Computed properties of ZrGeSi4N8 (P1)

This crystal was modelled from GeSi2N4 (Cc; itself made from Si3N4 by substitution) by replacing 50% of the Ge by Zr in an ordered pattern.

Method
VASP relaxed the cell in PBE, with PBE PAW potentials (N, Si, Ge_d, Zr_sv), a 520 eV cutoff, Gaussian smearing of 0.02 eV. That geometry also served for the hybrid HSE06@PBE (GPAW).

Computing times, on virtual CPUs of a shared server
Method | k-points | One run
PBE (VASP) | 5×5×5 | not given
mBJ (VASP) | 5×5×5 | not given
HSE06@PBE (GPAW) | 3×3×3 | 4 min on 4 CPUs
One run is the wall time to compute the 14-atom cell from scratch, at fixed geometry with those k-points, plus any analysis of its bands, orbitals and charges, which differs between methods.

Structure
The crystal is triclinic (P1). Its primitive cell in extended XYZ format, in Å:
14
Lattice="1.98 2.6208 -4.8319 1.8322 2.7408 4.841 2.0552 -5.4272 -0.0993" pbc="T T T"
N 3.653 1.161 -2.744
N 1.272 -3.113 -0.029
N 1.063 1.396 2.175
N 2.971 0.176 0.341
N 3.869 -2.45 -0.26
N 2.134 -1.213 -2.167
N 4.61 -1.334 2.508
N 0.177 -0.363 -0.066
Si 2.466 -2.685 -1.203
Si 2.388 2.348 3.031
Si 3.534 -0.501 -3.142
Si 1.461 -0.054 1.106
Zr 3.285 1.776 -0.828
Ge 4.376 -0.964 0.639

Properties
Property | Method and value
Band gap (eV) | PBE gives 2.32, HSE06@PBE gives 3.69
Formation energy (eV/atom) | PBE gives −0.791
Volume per atom (Å³) | PBE gives 10.95

In PBE the gap is indirect; the valence edge is mainly N p. In GPAW, PBE gives a formation energy of −0.726 eV/atom. GLLB-SC in the program GPAW has no result, as it didn't converge within the allowed steps.

Stability
At 0 K, the machine-learned potential SevenNet-l3i5+D3(BJ) finds no imaginary vibration at the zone centre. Its PBE energy of mixing from GeSi2N4 and ZrSi2N4 in the Cc structure is +72 meV/atom.